Computed properties of La2CoPt3Ge4 (P-4m2)

The starting structure is a calculated one from the Alexandria database (agm004507496).

Method
The geometry is from PBEsol (GPAW, 650 eV cutoff) under symmetry constraints. Single-point runs followed with r2SCAN (VASP) and v2-sregTM (VASP).

Computing times, on virtual CPUs of a shared Intel Xeon server
Method | k-points | One run
PBEsol (GPAW) | 7×7×3 | 2.4 min on 8 CPUs
r2SCAN (VASP) | 7×7×3 | not given
v2-sregTM (VASP) | 7×7×3 | not given
One run is the wall time to compute the 10-atom cell from scratch, at fixed geometry with those k-points, plus any analysis of its bands, orbitals and charges, which differs between methods.

v2-sregTM is a simplified and regularised form of Tao and Mo's meta-GGA. The density of states is a broadened average over interpolated bands, and can be 20% or more from the value at the Fermi level itself. The spins were started parallel.

Properties
Method | Formation energy (eV/atom) | Spin moment per atom (μB) | Volume per atom (Å³) | Density of states within 0.4 eV of E_F (states/eV per atom)
PBEsol | −0.891 | 0.11 | 18.57 | 0.55
r2SCAN | n/a | 0.13 | n/a | 0.46
v2-sregTM | n/a | 0.11 | n/a | 0.50

It has no band gap in PBEsol. OFR2 in the program VASP has no result, as it failed a test of convergence.

Stability
At 0 K, PBEsol in the program VASP finds no imaginary vibration at the zone centre.

Structure
Tetragonal, P-4m2 (No. 115), with a = 4.284 Å, c = 10.119 Å
Co 1a (0, 0, 0)
Ge 1c (1/2, 1/2, 1/2), 1d (0, 0, 1/2), 2g (1/2, 0, 0.1238)
La 2g (0, 1/2, 0.2500)
Pt 1b (1/2, 1/2, 0), 2g (1/2, 0, 0.3702)